Relaxed structures from a DFT study of interstitial N in MgO (Fm-3m)

They can include metastable forms and reference structures, such as a clean host or a free molecule. Learned potentials proposed many of the starting structures, and made any amorphous part.

A periodic cell (Mg80NO80, charge +1, atomic moments summing to 1.6 μB), relaxed in r2SCAN:
161
Lattice="-4.204 8.408 8.408 -8.408 8.408 -4.204 -4.204 -8.408 8.408" pbc="T T T"
O -4.198 4.203 -2.089
Mg -8.411 6.306 -2.094
O -6.307 6.306 -2.09
O -8.404 8.402 -2.103
O -4.186 2.118 0.006
Mg -2.094 2.109 0.002
Mg -8.408 4.221 -0.001
O -6.3 4.211 0.004
Mg -4.196 4.207 0.006
Mg -10.508 6.307 0
O -8.408 6.306 0.001
Mg -6.307 6.306 0.002
Mg -8.407 8.389 0.001
Mg -6.301 0.006 2.094
O -4.199 -0.003 2.1
Mg -2.096 -0.003 2.103
O -10.505 2.099 2.095
Mg -8.408 2.127 2.118
O -6.311 2.106 2.1
Mg -4.203 2.103 2.103
O -2.094 2.101 2.107
Mg -10.51 4.208 2.095
O -8.411 4.21 2.103
Mg -6.312 4.208 2.103
O -4.206 4.209 2.108
O -10.508 6.307 2.092
Mg -8.404 6.306 2.096
O -6.31 6.306 2.098
Mg -10.511 8.406 2.097
O -8.407 8.401 2.104
Mg -6.308 8.405 2.103
O -10.511 10.504 2.101
Mg -8.41 10.475 2.132
Mg -10.524 12.6 2.117
O -2.107 -4.196 4.201
Mg -6.288 -2.103 4.227
O -4.207 -2.102 4.199
Mg -12.61 0.001 4.205
O -10.505 0 4.209
Mg -8.41 0.019 4.231
O -6.315 -0.007 4.198
Mg -4.21 -0.002 4.201
O -2.106 -0.008 4.202
O -12.607 2.104 4.204
Mg -10.509 2.103 4.204
O -8.413 2.101 4.204
Mg -6.313 2.097 4.204
O -4.218 2.09 4.201
Mg -2.131 2.067 4.207
O -10.514 4.203 4.198
Mg -8.409 4.204 4.203
O -6.317 4.198 4.205
Mg -4.241 4.174 4.207
O -2.141 4.167 4.213
Mg -10.48 6.309 4.171
O -8.397 6.305 4.19
Mg -6.32 6.306 4.199
O -4.265 6.306 4.206
O -10.508 8.411 4.193
Mg -8.404 8.408 4.205
O -6.31 8.414 4.203
Mg -10.51 10.512 4.204
O -8.406 10.501 4.216
O -10.509 12.614 4.214
Mg -12.601 6.316 6.099
Mg -6.301 -4.204 6.309
O -4.202 -4.207 6.297
Mg -8.409 -2.101 6.324
O -6.304 -2.101 6.307
Mg -4.2 -2.101 6.292
Mg -10.509 -0.003 6.314
O -8.409 0.005 6.316
Mg -6.308 0.002 6.306
O -4.207 0.003 6.296
Mg -12.61 2.077 6.289
O -10.514 2.105 6.313
Mg -8.408 2.104 6.309
O -6.311 2.099 6.305
Mg -4.21 2.103 6.303
O -12.61 4.225 6.329
Mg -10.505 4.21 6.301
O -8.407 4.203 6.31
Mg -6.309 4.199 6.308
O -4.213 4.205 6.306
O -10.463 6.31 6.259
Mg -8.379 6.309 6.277
O -6.307 6.307 6.307
Mg -4.238 6.305 6.336
Mg -10.494 8.424 6.291
O -8.397 8.411 6.306
Mg -6.304 8.415 6.306
O -12.608 8.454 6.262
Mg -12.609 10.543 6.277
O -10.506 10.52 6.306
Mg -8.4 10.511 6.312
O -12.611 12.619 6.304
Mg -10.508 12.615 6.313
O -12.21 6.698 8.011
O -6.295 -4.195 8.417
Mg -4.2 -4.22 8.384
O -8.404 -2.101 8.415
Mg -6.32 -2.099 8.388
O -4.201 -2.1 8.354
O -10.503 -0.008 8.413
Mg -8.404 0 8.412
O -6.305 -0.002 8.407
Mg -4.201 0.031 8.377
O -12.612 2.041 8.411
Mg -10.489 2.076 8.41
O -8.407 2.102 8.412
Mg -6.304 2.102 8.406
O -4.204 2.117 8.395
Mg -12.621 3.983 8.42
O -10.53 4.224 8.407
Mg -8.384 4.186 8.408
O -6.301 4.201 8.409
Mg -4.207 4.206 8.408
Mg -10.3 6.315 8.399
O -8.353 6.307 8.407
Mg -6.295 6.308 8.414
O -4.212 6.308 8.42
O -14.694 8.388 8.408
Mg -8.375 8.439 8.406
O -6.295 8.415 8.409
O -10.464 8.454 8.403
Mg -12.602 8.615 8.398
Mg -10.479 10.542 8.406
O -12.611 10.565 8.407
N -12.947 5.983 8.739
Mg -6.307 -4.206 10.519
Mg -8.432 -2.101 10.492
O -6.285 -2.1 10.534
O -8.404 -0.003 10.517
Mg -6.3 0.006 10.507
O -10.51 2.1 10.507
Mg -8.407 2.104 10.51
O -6.306 2.107 10.514
O -12.617 4.167 10.548
Mg -10.514 4.202 10.512
O -8.412 4.21 10.504
Mg -6.303 4.208 10.51
O -10.531 6.308 10.488
Mg -8.384 6.308 10.527
O -6.3 6.306 10.515
Mg -14.716 8.405 10.514
O -12.611 8.387 10.489
O -14.754 6.302 10.552
Mg -12.622 6.297 10.734
Mg -6.531 -2.11 12.624
Mg -8.433 0.022 12.612
Mg -10.511 2.104 12.615
O -8.408 2.104 12.609
Mg -6.323 2.128 12.61
Mg -12.613 4.176 12.65
O -10.511 4.209 12.613
Mg -8.411 4.206 12.609
Mg -14.743 6.305 12.65
O -12.614 6.305 12.674
O -8.407 0.001 14.71
O -10.504 2.107 14.716
Mg -8.406 2.102 14.711

A periodic cell (Mg80NO80, charge -2, atomic moments summing to 0.8 μB), relaxed in r2SCAN:
161
Lattice="-4.204 8.408 8.408 -8.408 8.408 -4.204 -4.204 -8.408 8.408" pbc="T T T"
Mg -8.416 6.305 -2.097
O -6.315 6.308 -2.103
O -8.41 8.406 -2.097
Mg -2.091 2.118 0.003
O -4.131 2.174 0.003
Mg -8.41 4.201 0.002
O -6.303 4.218 -0.002
Mg -4.185 4.214 -0.001
Mg -10.509 6.306 0.007
O -8.403 6.307 0.001
Mg -6.302 6.305 -0.008
O -10.492 8.403 0.02
Mg -8.404 8.409 0.005
Mg -6.281 0.027 2.126
Mg -2.095 0.002 2.119
O -10.519 2.091 2.087
Mg -8.399 2.108 2.106
Mg -4.206 2.098 2.099
O -2.091 2.093 2.106
Mg -10.505 4.188 2.091
O -8.403 4.21 2.09
Mg -6.3 4.214 2.111
O -4.206 4.211 2.098
O -10.502 6.302 2.091
Mg -8.391 6.305 2.094
O -6.287 6.31 2.079
Mg -10.503 8.408 2.111
O -8.398 8.407 2.097
O -10.509 10.497 2.105
Mg -8.413 10.495 2.125
Mg -10.503 12.619 2.095
O -4.137 -0.001 2.172
O -6.304 2.169 2.165
O -10.506 4.139 4.133
O -8.332 6.308 4.132
O -2.106 -4.194 4.208
Mg -6.302 -2.106 4.209
O -4.195 -2.107 4.225
O -10.526 0.002 4.21
Mg -8.415 0.008 4.202
O -6.306 -0.002 4.216
Mg -4.196 -0.001 4.216
Mg -10.508 2.093 4.186
O -8.408 2.102 4.208
Mg -6.307 2.112 4.21
O -4.212 2.088 4.214
Mg -2.112 2.091 4.21
O -2.175 4.128 4.204
Mg -12.597 4.199 4.194
Mg -8.408 4.212 4.207
O -6.295 4.216 4.208
Mg -4.212 4.193 4.201
Mg -10.485 6.285 4.167
Mg -6.295 6.309 4.192
O -4.22 6.313 4.197
O -10.504 8.408 4.187
Mg -8.416 8.392 4.223
O -6.297 8.411 4.201
Mg -10.525 10.501 4.217
O -8.408 10.489 4.228
O -10.517 12.616 4.218
O -10.25 6.08 6.049
O -12.838 8.676 6.039
O -8.407 -4.197 6.303
Mg -6.305 -4.208 6.307
O -4.205 -4.211 6.296
Mg -8.412 -2.103 6.298
O -6.31 -2.107 6.293
Mg -4.203 -2.11 6.309
Mg -10.516 0.002 6.298
O -8.427 -0.003 6.286
Mg -6.315 0.001 6.293
O -4.202 -0.006 6.295
Mg -12.61 2.099 6.298
O -10.508 2.087 6.298
Mg -8.397 2.096 6.302
O -6.298 2.092 6.295
Mg -4.2 2.115 6.298
O -8.34 4.141 6.304
O -12.614 4.153 6.268
Mg -10.48 4.181 6.278
Mg -6.298 4.193 6.306
O -4.216 4.217 6.297
Mg -12.666 6.245 6.301
Mg -8.37 6.286 6.289
O -6.296 6.309 6.309
Mg -4.218 6.307 6.315
O -8.385 8.407 6.311
Mg -6.31 8.412 6.306
O -10.509 10.532 6.308
Mg -8.419 10.495 6.325
Mg -12.635 10.553 6.283
O -12.619 12.628 6.309
Mg -10.511 12.608 6.305
Mg -10.56 8.366 6.354
O -11.651 7.28 7.435
O -6.37 -0.001 8.333
O -4.205 2.177 8.335
O -4.208 -6.322 8.397
O -6.29 -4.192 8.397
O -8.419 -2.103 8.386
Mg -6.305 -2.091 8.396
O -4.209 -2.113 8.383
O -10.511 -0.002 8.4
Mg -8.415 0.002 8.39
Mg -4.221 0.022 8.367
O -12.608 2.082 8.41
Mg -10.503 2.099 8.406
O -8.411 2.092 8.402
Mg -6.298 2.098 8.407
Mg -12.619 4.15 8.416
O -10.478 4.154 8.413
Mg -8.405 4.198 8.399
O -6.307 4.214 8.409
Mg -4.208 4.215 8.395
O -8.39 6.296 8.425
Mg -6.315 6.305 8.417
O -4.228 6.309 8.429
Mg -8.371 8.429 8.432
O -6.296 8.409 8.416
Mg -4.211 8.406 8.407
O -12.627 10.533 8.418
Mg -10.489 10.547 8.429
Mg -10.515 6.253 8.461
Mg -12.672 8.412 8.465
N -12.824 6.09 8.621
O -10.251 8.666 8.636
Mg -6.307 -4.208 10.521
Mg -8.405 -2.1 10.493
O -6.352 -2.105 10.469
Mg -10.508 0 10.51
O -8.421 0.005 10.498
Mg -6.326 0.029 10.477
O -10.509 2.089 10.516
Mg -8.421 2.116 10.505
O -6.375 2.174 10.506
Mg -10.529 4.202 10.516
O -8.423 4.216 10.519
Mg -6.326 4.215 10.508
Mg -8.41 6.317 10.521
O -6.302 6.305 10.525
Mg -14.723 8.394 10.507
O -12.615 4.125 10.59
O -14.795 6.307 10.586
Mg -12.623 6.297 10.562
O -10.481 6.302 10.564
O -12.622 8.442 10.557
Mg -6.357 -2.11 12.616
Mg -8.414 0.012 12.607
O -6.359 0.034 12.61
Mg -10.518 2.099 12.618
O -8.426 2.112 12.612
Mg -6.316 2.106 12.596
Mg -12.621 4.184 12.627
O -10.513 4.197 12.626
Mg -8.416 4.205 12.611
Mg -14.732 6.303 12.621
O -12.619 6.306 12.628
O -8.425 0.002 14.717
O -10.504 2.102 14.714
Mg -8.409 2.098 14.707

A periodic cell (Mg80NO80, atomic moments summing to 0.8 μB), relaxed in r2SCAN:
161
Lattice="-4.204 8.408 8.408 -8.408 8.408 -4.204 -4.204 -8.408 8.408" pbc="T T T"
Mg -8.407 8.409 -4.202
O -4.2 4.202 -2.093
Mg -8.415 6.306 -2.095
O -6.313 6.304 -2.097
O -8.407 8.409 -2.099
O -4.178 2.124 0.004
Mg -2.092 2.111 0.004
Mg -8.409 4.207 -0.001
O -6.304 4.207 -0.002
Mg -4.196 4.205 0.002
Mg -10.507 6.305 0.004
O -8.408 6.306 0
Mg -6.309 6.306 -0.006
Mg -8.406 8.403 0.001
O -4.193 -0.003 2.106
Mg -2.097 0 2.106
O -10.508 2.097 2.097
Mg -8.409 2.108 2.108
O -6.309 2.109 2.103
Mg -4.202 2.102 2.102
O -2.096 2.097 2.104
Mg -10.508 4.201 2.099
O -8.409 4.203 2.098
Mg -6.31 4.203 2.099
O -4.21 4.207 2.101
O -10.504 6.305 2.096
Mg -8.4 6.305 2.094
O -6.306 6.305 2.089
Mg -10.51 8.408 2.101
O -8.404 8.403 2.101
Mg -6.305 8.407 2.099
O -10.519 10.495 2.107
Mg -8.412 10.482 2.134
Mg -10.522 12.606 2.112
O -2.105 -4.202 4.205
Mg -6.292 -2.106 4.221
O -4.201 -2.103 4.211
O -10.511 0.002 4.212
Mg -8.413 0.009 4.213
O -6.316 -0.01 4.201
Mg -4.21 -0.002 4.202
O -2.103 -0.005 4.207
O -12.608 2.103 4.205
Mg -10.51 2.101 4.203
O -8.412 2.101 4.203
Mg -6.315 2.092 4.2
O -4.226 2.081 4.201
Mg -2.127 2.079 4.21
O -2.17 4.133 4.212
O -10.509 4.198 4.193
Mg -8.408 4.203 4.201
O -6.314 4.196 4.201
Mg -4.234 4.172 4.206
Mg -10.477 6.309 4.179
O -8.381 6.305 4.178
Mg -6.312 6.304 4.193
O -4.26 6.306 4.197
O -10.503 8.411 4.189
Mg -8.403 8.406 4.207
O -6.304 8.41 4.2
Mg -10.511 10.508 4.206
O -8.404 10.487 4.229
O -10.519 12.606 4.221
Mg -12.619 6.327 6.141
O -10.42 6.307 6.219
O -12.62 8.485 6.227
Mg -6.301 -4.206 6.309
O -4.199 -4.207 6.303
Mg -8.413 -2.103 6.311
O -6.306 -2.103 6.306
Mg -4.2 -2.103 6.3
Mg -10.513 0.001 6.308
O -8.413 0.003 6.307
Mg -6.312 0.001 6.302
O -4.209 -0.001 6.298
Mg -12.611 2.1 6.302
O -10.513 2.108 6.311
Mg -8.412 2.105 6.305
O -6.314 2.098 6.301
Mg -4.21 2.103 6.302
O -12.612 4.222 6.32
Mg -10.508 4.225 6.306
O -8.4 4.199 6.308
Mg -6.31 4.198 6.306
O -4.224 4.2 6.307
Mg -8.38 6.309 6.277
O -6.306 6.306 6.306
Mg -4.231 6.302 6.333
Mg -10.501 8.407 6.301
O -8.386 8.411 6.305
Mg -6.302 8.413 6.305
Mg -12.611 10.532 6.278
O -10.504 10.52 6.303
Mg -8.402 10.505 6.313
O -12.616 12.615 6.308
Mg -10.512 12.609 6.309
O -12.119 6.675 7.957
O -6.295 -4.196 8.41
Mg -4.198 -4.215 8.395
O -8.413 -2.102 8.398
Mg -6.321 -2.098 8.389
O -4.201 -2.099 8.364
O -10.508 -0.001 8.406
Mg -8.408 0.002 8.404
O -6.313 0.002 8.393
Mg -4.201 0.031 8.38
O -12.612 2.075 8.415
Mg -10.5 2.095 8.411
O -8.408 2.1 8.408
Mg -6.307 2.103 8.403
O -4.209 2.121 8.386
O -10.511 4.213 8.416
Mg -8.39 4.186 8.41
O -6.307 4.202 8.411
Mg -4.21 4.203 8.407
Mg -10.32 6.309 8.42
O -8.354 6.305 8.414
Mg -6.3 6.307 8.416
O -4.227 6.306 8.43
Mg -8.379 8.439 8.407
O -6.297 8.415 8.411
Mg -12.604 8.534 8.382
O -10.43 8.483 8.41
O -12.613 10.538 8.404
Mg -10.484 10.529 8.405
Mg -12.632 4.078 8.459
N -13.016 6.059 8.756
Mg -6.305 -4.203 10.526
Mg -8.428 -2.102 10.482
O -6.316 -2.096 10.491
O -8.41 -0.001 10.507
Mg -6.301 0.009 10.499
O -10.504 2.093 10.511
Mg -8.409 2.103 10.509
O -6.315 2.113 10.506
Mg -10.518 4.196 10.52
O -8.409 4.206 10.511
Mg -6.307 4.204 10.512
O -10.499 6.302 10.515
Mg -8.387 6.306 10.534
O -6.304 6.305 10.521
Mg -14.712 8.383 10.504
O -12.61 8.396 10.498
Mg -10.508 8.409 10.496
O -12.615 4.117 10.595
O -14.79 6.294 10.585
Mg -12.61 6.255 10.679
Mg -6.502 -2.113 12.599
Mg -8.425 0.02 12.609
O -6.314 0.008 12.601
Mg -10.51 2.101 12.617
O -8.412 2.107 12.61
Mg -6.319 2.111 12.608
Mg -12.617 4.167 12.646
O -10.507 4.203 12.623
Mg -8.41 4.202 12.614
Mg -14.745 6.301 12.637
O -12.615 6.299 12.657
O -8.415 0.001 14.712
O -10.501 2.106 14.718
Mg -8.403 2.098 14.713

A periodic cell (Mg80NO80, charge +2, atomic moments summing to 0.7 μB), relaxed in r2SCAN:
161
Lattice="-4.204 8.408 8.408 -8.408 8.408 -4.204 -4.204 -8.408 8.408" pbc="T T T"
O -4.2 4.199 -2.087
Mg -8.412 6.305 -2.091
O -6.31 6.306 -2.088
O -8.403 8.404 -2.103
O -4.19 2.111 0.007
Mg -2.092 2.107 0.001
Mg -8.408 4.218 0.001
O -6.3 4.208 0.005
Mg -4.198 4.205 0.005
Mg -10.505 6.304 0.004
O -8.407 6.304 0.002
Mg -6.309 6.305 0.001
Mg -8.405 8.388 0.002
Mg -6.299 0.005 2.104
O -4.199 -0.005 2.103
Mg -2.094 -0.004 2.104
O -10.505 2.096 2.095
Mg -8.408 2.123 2.118
O -6.31 2.102 2.103
Mg -4.202 2.102 2.103
O -2.092 2.102 2.108
Mg -10.508 4.205 2.096
O -8.41 4.204 2.105
Mg -6.312 4.205 2.103
O -4.204 4.208 2.109
O -10.504 6.304 2.093
Mg -8.403 6.303 2.095
O -6.311 6.304 2.097
Mg -10.508 8.401 2.097
O -8.407 8.401 2.105
Mg -6.309 8.403 2.102
O -10.508 10.505 2.1
Mg -8.409 10.474 2.127
Mg -10.53 12.599 2.12
O -2.106 -4.202 4.203
Mg -6.284 -2.103 4.236
O -4.205 -2.104 4.201
Mg -12.611 0.002 4.204
O -10.505 -0.003 4.21
Mg -8.409 0.019 4.24
O -6.314 -0.008 4.202
Mg -4.207 -0.003 4.204
O -2.104 -0.008 4.203
O -12.605 2.103 4.204
Mg -10.507 2.101 4.205
O -8.411 2.097 4.204
Mg -6.312 2.095 4.206
O -4.21 2.094 4.201
Mg -2.123 2.065 4.206
O -10.512 4.201 4.2
Mg -8.408 4.2 4.206
O -6.318 4.194 4.204
Mg -4.248 4.174 4.206
O -2.124 4.186 4.209
Mg -10.479 6.306 4.166
O -8.402 6.304 4.195
Mg -6.328 6.305 4.198
O -4.284 6.305 4.202
O -10.507 8.409 4.195
Mg -8.405 8.408 4.206
O -6.313 8.416 4.202
Mg -10.509 10.51 4.206
O -8.408 10.507 4.211
O -10.51 12.612 4.216
Mg -12.611 6.311 6.08
Mg -6.301 -4.206 6.31
O -4.201 -4.21 6.299
Mg -8.411 -2.102 6.334
O -6.303 -2.103 6.309
Mg -4.197 -2.103 6.289
Mg -10.509 -0.003 6.316
O -8.408 0.004 6.318
Mg -6.305 0.002 6.309
O -4.203 0.003 6.296
Mg -12.607 2.08 6.29
O -10.512 2.104 6.314
Mg -8.406 2.103 6.311
O -6.308 2.097 6.306
Mg -4.209 2.102 6.304
O -12.608 4.231 6.331
Mg -10.5 4.205 6.303
O -8.405 4.201 6.314
Mg -6.31 4.195 6.309
O -4.214 4.203 6.303
O -10.463 6.307 6.26
Mg -8.372 6.306 6.282
O -6.308 6.305 6.308
Mg -4.248 6.303 6.334
O -12.608 8.432 6.278
Mg -10.49 8.421 6.292
O -8.398 8.41 6.31
Mg -6.305 8.414 6.306
Mg -12.609 10.538 6.282
O -10.507 10.516 6.31
Mg -8.402 10.509 6.313
O -12.611 12.616 6.305
Mg -10.51 12.614 6.317
O -12.177 6.611 8.001
O -4.199 -2.102 8.344
O -6.293 -4.197 8.414
Mg -4.197 -4.224 8.381
O -8.403 -2.102 8.416
Mg -6.322 -2.101 8.384
O -10.503 -0.004 8.413
Mg -8.404 0.001 8.411
O -6.301 -0.006 8.409
Mg -4.199 0.027 8.374
O -12.611 2.046 8.412
Mg -10.489 2.079 8.412
O -8.406 2.1 8.414
Mg -6.302 2.098 8.407
O -4.201 2.108 8.4
Mg -12.614 3.994 8.417
O -10.529 4.229 8.413
Mg -8.378 4.18 8.411
O -6.3 4.196 8.411
Mg -4.207 4.201 8.409
Mg -10.271 6.307 8.416
O -8.338 6.306 8.414
Mg -6.29 6.305 8.417
O -4.208 6.306 8.417
O -14.695 8.38 8.406
O -10.477 8.434 8.41
Mg -8.369 8.437 8.41
O -6.294 8.415 8.41
Mg -12.602 8.601 8.397
Mg -10.484 10.539 8.41
O -12.61 10.557 8.408
N -12.995 6.067 8.766
Mg -6.306 -4.207 10.51
Mg -8.44 -2.103 10.486
O -6.288 -2.101 10.532
O -8.405 -0.005 10.516
Mg -6.304 0.006 10.503
O -10.513 2.102 10.508
Mg -8.406 2.102 10.511
O -6.303 2.103 10.515
O -12.617 4.189 10.532
Mg -10.508 4.2 10.517
O -8.41 4.208 10.509
Mg -6.301 4.206 10.512
O -10.528 6.307 10.495
Mg -8.376 6.306 10.536
O -6.299 6.306 10.518
Mg -14.72 8.406 10.514
O -12.612 8.376 10.489
O -14.759 6.304 10.557
Mg -12.609 6.3 10.761
Mg -6.565 -2.104 12.609
Mg -8.443 0.024 12.61
Mg -10.512 2.107 12.615
O -8.408 2.102 12.609
Mg -6.321 2.125 12.609
O -10.515 4.21 12.614
Mg -8.409 4.203 12.613
Mg -12.615 4.177 12.657
Mg -14.743 6.303 12.66
O -12.615 6.304 12.69
O -8.41 -0.002 14.708
O -10.505 2.106 14.716
Mg -8.407 2.1 14.711

A periodic cell (Mg39NO39, charge +1, atomic moments summing to 1.6 μB), relaxed in r2SCAN:
79
Lattice="-6.306 4.204 6.306 -6.306 -6.306 4.204 6.306 4.204 6.306" pbc="T T T"
O -2.08 -2.151 2.063
Mg -2.046 -0.068 2.078
O 0.037 -0.062 2.084
Mg -4.191 -4.227 4.184
O -4.184 -2.143 4.169
Mg -2.108 -2.141 4.152
Mg -4.185 -0.06 4.199
O -2.096 -0.045 4.172
Mg 0.009 -0.032 4.196
O -4.193 2.073 4.157
Mg -2.078 2.061 4.162
O 0.023 2.078 4.175
Mg 2.115 2.091 4.152
Mg -6.254 -4.281 6.278
O -4.184 -4.254 6.279
O -6.209 -2.134 6.277
Mg -4.185 -2.141 6.276
O -2.16 -2.14 6.281
Mg -6.262 -0.008 6.273
O -4.188 -0.024 6.276
Mg -2.116 0.007 6.273
O -0.066 0.045 6.278
O -6.29 2.072 6.269
Mg -4.195 2.067 6.28
O -2.116 2.097 6.271
Mg -0.028 2.097 6.274
O 2.117 2.127 6.271
O -4.191 4.175 6.293
Mg -2.083 4.176 6.29
O 0.01 4.181 6.287
Mg 2.118 4.158 6.263
O 4.223 4.165 6.284
O -8.386 -2.133 8.368
Mg -6.26 -2.133 8.404
O -4.187 -2.127 8.384
Mg -2.112 -2.13 8.408
Mg -8.39 -0.038 8.376
O -6.287 -0.035 8.376
Mg -4.188 -0.044 8.371
O -2.1 -0.032 8.386
Mg 0 -0.032 8.363
Mg -6.294 2.06 8.371
O -4.186 2.06 8.361
Mg -2.08 2.062 8.37
O 0.01 2.068 8.38
Mg 2.118 2.074 8.393
Mg -0.01 4.148 8.384
O 2.116 4.103 8.385
Mg -4.189 4.168 8.377
O -2.09 4.163 8.39
Mg -4.188 2.067 10.35
O -8.397 -0.037 10.486
Mg -6.295 -0.033 10.484
O -4.189 -0.036 10.502
Mg -2.072 -0.044 10.494
O 0.025 -0.039 10.473
O -6.298 2.059 10.491
O -2.075 2.064 10.496
Mg 0.049 2.056 10.458
O -4.182 4.171 10.495
Mg -2.082 4.168 10.49
O 0.021 4.163 10.48
O -2.091 6.272 10.484
Mg 0.01 6.27 10.474
Mg -4.177 -0.286 12.587
Mg -8.419 -0.063 12.589
O -2.012 -0.105 12.585
O -6.28 -0.021 12.585
N -3.772 1.671 12.582
Mg -6.544 2.064 12.583
Mg -1.818 2.055 12.586
O -4.678 2.539 12.587
O -2.093 4.152 12.582
Mg -4.187 4.408 12.58
Mg -2.064 6.291 12.579
Mg 0.007 8.376 12.593
O -6.302 2.064 14.677
O -4.188 4.176 14.672
Mg -4.194 2.077 14.815

A periodic cell (Mg39NO39, charge +3), relaxed in r2SCAN:
79
Lattice="-6.306 4.204 6.306 -6.306 -6.306 4.204 6.306 4.204 6.306" pbc="T T T"
Mg -1.543 0.424 1.56
O -2.155 -2.058 2.184
O 0.149 0.03 2.153
N -2.785 -0.192 2.793
O -2.484 -0.1 4.072
Mg -4.213 -4.21 4.246
Mg 0.153 0.027 4.227
O -4.206 2.092 4.21
O -0.037 2.093 4.211
Mg 2.123 2.13 4.22
Mg -2.113 2.248 4.221
Mg -2.121 -2.237 4.277
O -4.253 -2.113 4.252
Mg -4.473 0.019 4.481
O -4.187 -4.17 6.33
Mg -4.21 -2.08 6.346
O -6.315 -2.04 6.33
O -2.11 -2.041 6.302
O -0.044 0.038 6.285
O -2.105 2.082 6.283
Mg -0.005 2.124 6.318
O -6.315 2.151 6.336
Mg -6.199 -4.061 6.363
Mg -6.378 0.05 6.402
O -4.22 0.035 6.391
Mg -4.192 2.134 6.35
O 2.101 2.159 6.37
O 0.03 4.213 6.367
Mg -2.116 0.031 6.462
O -8.402 -2.068 8.423
Mg -6.313 -2.061 8.431
O -4.23 -2.079 8.396
Mg -2.107 -2.084 8.382
Mg -8.421 -0.034 8.449
Mg -4.234 0.032 8.44
O -2.107 0.044 8.436
Mg -0.018 0.01 8.42
Mg 2.045 1.968 8.448
Mg -6.27 2.137 8.447
O -4.192 2.115 8.445
Mg -2.115 2.143 8.426
O 0.007 2.139 8.438
Mg -4.157 4.228 8.421
O -2.132 4.221 8.412
Mg -0.158 4.213 8.44
O -6.333 0.048 8.465
O 2.243 4.101 8.795
Mg -4.213 -2.088 10.384
O -2.134 -2.079 10.384
Mg -2.145 0.128 10.432
O -10.479 -2.094 10.499
Mg -8.414 -2.088 10.522
O -8.408 -0.016 10.539
Mg -6.3 0.005 10.546
O -2.116 2.143 10.526
Mg -0.041 2.107 10.54
O -6.347 2.16 10.527
Mg -4.204 2.151 10.528
Mg -2.121 4.237 10.547
O -0.073 4.231 10.541
O -2.106 6.337 10.514
Mg -0.032 6.334 10.509
O -4.204 -0.012 10.573
O -0.045 -0.045 10.568
O -4.166 4.248 10.551
Mg -8.424 0.012 12.642
O -6.279 -0.021 12.631
O -2.095 0.087 12.62
Mg -4.213 0.154 12.638
Mg -6.315 2.148 12.608
O -4.209 2.154 12.62
Mg -2.1 2.174 12.616
Mg -4.2 4.232 12.636
Mg -2.114 6.341 12.606
O -2.12 4.265 12.672
O -6.296 2.12 14.671
Mg -4.189 2.132 14.702
O -4.226 4.194 14.744
Mg -6.151 2.083 16.656

A periodic cell (Mg39NO39, atomic moments summing to 0.8 μB), relaxed in r2SCAN:
79
Lattice="-6.306 4.204 6.306 -6.306 -6.306 4.204 6.306 4.204 6.306" pbc="T T T"
O -2.121 -2.087 2.114
Mg -2.13 -0.007 2.116
O -0.021 0.009 2.105
Mg -4.229 -4.207 4.055
O -4.219 -2.107 4.233
Mg -2.115 -2.107 4.222
Mg -4.215 0.011 4.206
O -2.121 0.003 4.212
Mg -0.013 0.037 4.206
O -4.22 2.099 4.205
Mg -2.139 2.117 4.244
O -0.084 2.123 4.286
Mg 2.091 2.164 4.38
O -4.232 4.144 6.238
Mg -6.517 -4.178 6.307
O -2.119 -2.097 6.323
O -6.387 -2.02 6.322
Mg -6.339 0.032 6.314
O -4.212 0.036 6.313
Mg -2.104 0.018 6.31
O -0.012 0.014 6.315
O -6.321 2.113 6.316
Mg -4.216 2.103 6.305
O -2.123 2.105 6.332
Mg -0.035 2.123 6.339
Mg -4.238 -1.962 6.367
O 2.095 2.127 6.357
N -4.621 -3.941 6.662
O -8.431 -2.088 8.411
Mg -6.329 -2.086 8.424
Mg -2.124 -2.084 8.423
Mg -8.399 0.012 8.397
O -6.307 0.03 8.403
Mg -4.22 0.035 8.435
O -2.113 0.016 8.412
Mg -0.027 0.007 8.404
Mg -6.335 2.115 8.424
O -4.219 2.098 8.426
Mg -2.093 2.101 8.424
O 0.008 2.092 8.431
Mg 2.09 2.119 8.419
Mg -4.21 4.096 8.394
O -2.038 4.143 8.426
Mg 0.009 4.189 8.421
O 2.091 4.209 8.427
O -4.216 -2.006 8.502
O -8.335 0.021 10.435
Mg -8.42 -2.078 10.523
O -6.311 -2.085 10.532
O -2.114 -2.083 10.527
Mg -0.01 -2.092 10.515
Mg -6.298 0.017 10.494
O -4.218 0.036 10.534
Mg -2.135 0.017 10.501
O -0.026 0.005 10.505
O -6.313 2.129 10.522
Mg -4.22 2.121 10.535
O -2.121 2.111 10.525
Mg -0.014 2.112 10.54
O -4.215 4.235 10.506
Mg -2.114 4.221 10.505
O -0.003 4.22 10.523
O -2.105 6.327 10.522
Mg 0.004 6.319 10.536
Mg -4.222 -2.055 10.55
O -10.03 -0.356 12.173
Mg -8.232 0.012 12.633
O -6.27 0.021 12.625
Mg -4.22 0.016 12.625
O -2.17 0.011 12.618
Mg -6.307 2.138 12.617
O -4.223 2.129 12.62
Mg -2.142 2.148 12.625
Mg -4.222 4.222 12.621
O -2.133 4.243 12.612
Mg -2.1 6.33 12.637
O -6.325 2.114 14.712
Mg -4.216 2.091 14.702
O -4.221 4.215 14.687
